Relaxed structures: Sc2Ge2O7

In Sc2Ge2O7, one Sc atom in 8 was replaced by Lu or W. All runs used one cell of 44 atoms, in which the atoms and the lattice relaxed.

Lu substituting for Sc in Sc2Ge2O7 (C2/m), 1 in 8, relaxed in HSE06:
{"group": "C2", "cell": {"a": 12.952, "b": 8.729, "c": 10.589, "beta": 112.89}, "sites": [["Ge", "4c", 0.0175, 0.2513, 0.7183], ["Ge", "4c", 0.0183, 0.7473, 0.2213], ["Ge", "4c", 0.2355, 0.2463, 0.0348], ["Ge", "4c", 0.2372, 0.7548, 0.5307], ["Lu", "2b", 0, 0.5491, 0.5], ["O", "4c", 0.0158, 0.2466, 0.8823], ["O", "4c", 0.031, 0.7501, 0.3929], ["O", "4c", 0.0643, 0.9129, 0.1664], ["O", "4c", 0.0656, 0.5819, 0.1675], ["O", "4c", 0.066, 0.0837, 0.6695], ["O", "4c", 0.0811, 0.4148, 0.6852], ["O", "4c", 0.1181, 0.2894, 0.3978], ["O", "4c", 0.1265, 0.7481, 0.8539], ["O", "4c", 0.179, 0.08, 0.0748], ["O", "4c", 0.1798, 0.4118, 0.0781], ["O", "4c", 0.1828, 0.9165, 0.5823], ["O", "4c", 0.1984, 0.588, 0.5919], ["O", "4c", 0.2231, 0.7469, 0.3579], ["O", "4c", 0.2346, 0.2435, 0.8694], ["Sc", "2a", 0, 0.0585, 0], ["Sc", "2a", 0, 0.4363, 0], ["Sc", "2b", 0, 0.9383, 0.5], ["Sc", "4c", 0.2447, 0.9377, 0.2441], ["Sc", "4c", 0.2488, 0.5574, 0.2476]]}

Lu substituting for Sc in Sc2Ge2O7 (C2/m), 1 in 8, relaxed in PBEsol:
{"group": "C2", "cell": {"a": 12.865, "b": 8.712, "c": 10.636, "beta": 113.36}, "sites": [["Ge", "4c", 0.0147, 0.2514, 0.7171], ["Ge", "4c", 0.0228, 0.7466, 0.2258], ["Ge", "4c", 0.2318, 0.7549, 0.5259], ["Ge", "4c", 0.2382, 0.2463, 0.0364], ["Lu", "2b", 0, 0.5453, 0.5], ["O", "4c", 0.0127, 0.2464, 0.8811], ["O", "4c", 0.0378, 0.7485, 0.4001], ["O", "4c", 0.0632, 0.9151, 0.1658], ["O", "4c", 0.065, 0.5783, 0.1671], ["O", "4c", 0.0658, 0.0823, 0.6707], ["O", "4c", 0.081, 0.4161, 0.6868], ["O", "4c", 0.12, 0.2917, 0.408], ["O", "4c", 0.1255, 0.7481, 0.8386], ["O", "4c", 0.1788, 0.0779, 0.0721], ["O", "4c", 0.1797, 0.4136, 0.0758], ["O", "4c", 0.1828, 0.9205, 0.5827], ["O", "4c", 0.1987, 0.586, 0.5932], ["O", "4c", 0.2185, 0.7468, 0.3517], ["O", "4c", 0.2384, 0.244, 0.8716], ["Sc", "2a", 0, 0.0586, 0], ["Sc", "2a", 0, 0.4354, 0], ["Sc", "2b", 0, 0.9408, 0.5], ["Sc", "4c", 0.2445, 0.9394, 0.2423], ["Sc", "4c", 0.249, 0.5563, 0.2454]]}

Lu substituting for Sc in Sc2Ge2O7 (C2/m), 1 in 8, relaxed in r2SCAN:
{"group": "C2", "cell": {"a": 12.939, "b": 8.696, "c": 10.606, "beta": 112.67}, "sites": [["Ge", "4c", 0.0169, 0.252, 0.7181], ["Ge", "4c", 0.0174, 0.7466, 0.2223], ["Ge", "4c", 0.236, 0.2461, 0.0345], ["Ge", "4c", 0.2381, 0.7551, 0.5299], ["Lu", "2b", 0, 0.5463, 0.5], ["O", "4c", 0.0139, 0.2463, 0.8811], ["O", "4c", 0.0311, 0.7481, 0.394], ["O", "4c", 0.0636, 0.913, 0.1673], ["O", "4c", 0.0649, 0.5806, 0.1682], ["O", "4c", 0.0658, 0.0831, 0.6701], ["O", "4c", 0.082, 0.4164, 0.6871], ["O", "4c", 0.1171, 0.2938, 0.4013], ["O", "4c", 0.1275, 0.7491, 0.8499], ["O", "4c", 0.1785, 0.0785, 0.0726], ["O", "4c", 0.1792, 0.4124, 0.0763], ["O", "4c", 0.1829, 0.9175, 0.5811], ["O", "4c", 0.1997, 0.5878, 0.5922], ["O", "4c", 0.2233, 0.7464, 0.3572], ["O", "4c", 0.2364, 0.2432, 0.8701], ["Sc", "2a", 0, 0.0572, 0], ["Sc", "2a", 0, 0.4366, 0], ["Sc", "2b", 0, 0.9382, 0.5], ["Sc", "4c", 0.244, 0.9385, 0.2436], ["Sc", "4c", 0.2487, 0.5563, 0.2473]]}

Lu substituting for Sc in Sc2Ge2O7 (C2/m), 1 in 8, relaxed in r2SCAN+rVV10:
{"group": "C2", "cell": {"a": 12.878, "b": 8.647, "c": 10.604, "beta": 112.59}, "sites": [["Ge", "4c", 0.0165, 0.2525, 0.7182], ["Ge", "4c", 0.0175, 0.746, 0.2239], ["Ge", "4c", 0.2366, 0.2459, 0.0344], ["Ge", "4c", 0.2382, 0.7556, 0.5285], ["Lu", "2b", 0, 0.5434, 0.5], ["O", "4c", 0.012, 0.246, 0.8801], ["O", "4c", 0.0324, 0.7469, 0.3958], ["O", "4c", 0.0627, 0.9133, 0.1677], ["O", "4c", 0.0643, 0.5793, 0.1688], ["O", "4c", 0.0658, 0.0825, 0.6709], ["O", "4c", 0.0829, 0.4179, 0.6895], ["O", "4c", 0.1162, 0.2966, 0.4051], ["O", "4c", 0.1283, 0.7497, 0.8449], ["O", "4c", 0.1781, 0.0771, 0.0705], ["O", "4c", 0.1788, 0.4133, 0.0745], ["O", "4c", 0.1832, 0.9186, 0.5804], ["O", "4c", 0.2013, 0.5877, 0.5927], ["O", "4c", 0.2228, 0.7462, 0.3559], ["O", "4c", 0.2383, 0.243, 0.8711], ["Sc", "2a", 0, 0.0564, 0], ["Sc", "2a", 0, 0.4368, 0], ["Sc", "2b", 0, 0.9384, 0.5], ["Sc", "4c", 0.2433, 0.9393, 0.2428], ["Sc", "4c", 0.2487, 0.5551, 0.2468]]}

W substituting for Sc in Sc2Ge2O7 (C2/m), 1 in 8, spin-polarized, relaxed in HSE06:
{"group": "C2", "cell": {"a": 12.906, "b": 8.708, "c": 10.602, "beta": 113.31}, "sites": [["Ge", "4c", 0.0136, 0.7489, 0.2124], ["Ge", "4c", 0.0218, 0.2506, 0.7235], ["Ge", "4c", 0.2298, 0.2495, 0.0263], ["Ge", "4c", 0.2372, 0.7509, 0.5344], ["O", "4c", 0.0089, 0.7541, 0.3754], ["O", "4c", 0.0294, 0.2508, 0.8943], ["O", "4c", 0.0648, 0.4207, 0.6708], ["O", "4c", 0.0672, 0.0843, 0.6672], ["O", "4c", 0.0688, 0.9157, 0.1702], ["O", "4c", 0.071, 0.583, 0.172], ["O", "4c", 0.1241, 0.7419, 0.9053], ["O", "4c", 0.1242, 0.2384, 0.3556], ["O", "4c", 0.1794, 0.5865, 0.5781], ["O", "4c", 0.1818, 0.9173, 0.5758], ["O", "4c", 0.1842, 0.0833, 0.0823], ["O", "4c", 0.1866, 0.4152, 0.0852], ["O", "4c", 0.2163, 0.2516, 0.8531], ["O", "4c", 0.2309, 0.7514, 0.3666], ["Sc", "2a", 0, 0.0587, 0], ["Sc", "2a", 0, 0.442, 0], ["Sc", "2b", 0, 0.94, 0.5], ["Sc", "4c", 0.2486, 0.06, 0.7467], ["Sc", "4c", 0.249, 0.4416, 0.7478], ["W", "2b", 0, 0.568, 0.5]]}

W substituting for Sc in Sc2Ge2O7 (C2/m), 1 in 8, spin-polarized, relaxed in PBEsol:
{"group": "C2", "cell": {"a": 12.831, "b": 8.666, "c": 10.722, "beta": 114.26}, "sites": [["Ge", "4c", 0.0095, 0.7481, 0.2089], ["Ge", "4c", 0.0276, 0.2505, 0.728], ["Ge", "4c", 0.2229, 0.2501, 0.0201], ["Ge", "4c", 0.241, 0.7515, 0.5348], ["O", "4c", 0.005, 0.7498, 0.3718], ["O", "4c", 0.0375, 0.2505, 0.9021], ["O", "4c", 0.0619, 0.426, 0.6662], ["O", "4c", 0.0647, 0.0793, 0.6653], ["O", "4c", 0.0692, 0.9169, 0.1723], ["O", "4c", 0.0709, 0.5805, 0.1734], ["O", "4c", 0.1231, 0.2399, 0.3372], ["O", "4c", 0.1269, 0.744, 0.9218], ["O", "4c", 0.1784, 0.5844, 0.5722], ["O", "4c", 0.1812, 0.9193, 0.5715], ["O", "4c", 0.186, 0.0803, 0.0847], ["O", "4c", 0.1881, 0.4191, 0.087], ["O", "4c", 0.2089, 0.2531, 0.8446], ["O", "4c", 0.237, 0.7516, 0.3692], ["Sc", "2a", 0, 0.0545, 0], ["Sc", "2a", 0, 0.4453, 0], ["Sc", "2b", 0, 0.9343, 0.5], ["Sc", "4c", 0.2473, 0.0579, 0.7433], ["Sc", "4c", 0.2484, 0.4448, 0.7439], ["W", "2b", 0, 0.5708, 0.5]]}

W substituting for Sc in Sc2Ge2O7 (C2/m), 1 in 8, spin-polarized, relaxed in r2SCAN:
{"group": "C2", "cell": {"a": 12.898, "b": 8.663, "c": 10.637, "beta": 113.05}, "sites": [["Ge", "4c", 0.0131, 0.7479, 0.2123], ["Ge", "4c", 0.0216, 0.2518, 0.7249], ["Ge", "4c", 0.2314, 0.2488, 0.0254], ["Ge", "4c", 0.2381, 0.7516, 0.5339], ["O", "4c", 0.0062, 0.753, 0.3737], ["O", "4c", 0.029, 0.2517, 0.895], ["O", "4c", 0.0649, 0.4236, 0.6724], ["O", "4c", 0.0662, 0.0841, 0.6676], ["O", "4c", 0.0686, 0.9167, 0.1716], ["O", "4c", 0.0726, 0.5811, 0.1742], ["O", "4c", 0.1224, 0.7364, 0.9106], ["O", "4c", 0.1247, 0.2404, 0.3525], ["O", "4c", 0.1791, 0.5865, 0.577], ["O", "4c", 0.1809, 0.9193, 0.5728], ["O", "4c", 0.1844, 0.0819, 0.0807], ["O", "4c", 0.1887, 0.4151, 0.0856], ["O", "4c", 0.2156, 0.2519, 0.852], ["O", "4c", 0.2324, 0.7517, 0.3671], ["Sc", "2a", 0, 0.0581, 0], ["Sc", "2a", 0, 0.4437, 0], ["Sc", "2b", 0, 0.9404, 0.5], ["Sc", "4c", 0.2477, 0.0588, 0.7459], ["Sc", "4c", 0.2493, 0.4432, 0.7476], ["W", "2b", 0, 0.5666, 0.5]]}

W substituting for Sc in Sc2Ge2O7 (C2/m), 1 in 8, spin-polarized, relaxed in r2SCAN+rVV10:
{"group": "C2", "cell": {"a": 12.833, "b": 8.603, "c": 10.645, "beta": 112.96}, "sites": [["Ge", "4c", 0.0123, 0.7469, 0.2123], ["Ge", "4c", 0.0222, 0.2529, 0.7267], ["Ge", "4c", 0.2314, 0.2479, 0.0239], ["Ge", "4c", 0.239, 0.7521, 0.5338], ["O", "4c", 0.0033, 0.7523, 0.3722], ["O", "4c", 0.0302, 0.2523, 0.8967], ["O", "4c", 0.0648, 0.0841, 0.6673], ["O", "4c", 0.0651, 0.4263, 0.6743], ["O", "4c", 0.0683, 0.9174, 0.173], ["O", "4c", 0.0737, 0.5796, 0.1762], ["O", "4c", 0.1216, 0.7327, 0.9153], ["O", "4c", 0.1252, 0.2442, 0.3471], ["O", "4c", 0.1793, 0.5858, 0.5758], ["O", "4c", 0.1799, 0.921, 0.5699], ["O", "4c", 0.1846, 0.08, 0.0797], ["O", "4c", 0.1905, 0.415, 0.0862], ["O", "4c", 0.2147, 0.2516, 0.8505], ["O", "4c", 0.2343, 0.7517, 0.3681], ["Sc", "2a", 0, 0.057, 0], ["Sc", "2a", 0, 0.4457, 0], ["Sc", "2b", 0, 0.9409, 0.5], ["Sc", "4c", 0.247, 0.0574, 0.7448], ["Sc", "4c", 0.2496, 0.4443, 0.7472], ["W", "2b", 0, 0.5655, 0.5]]}
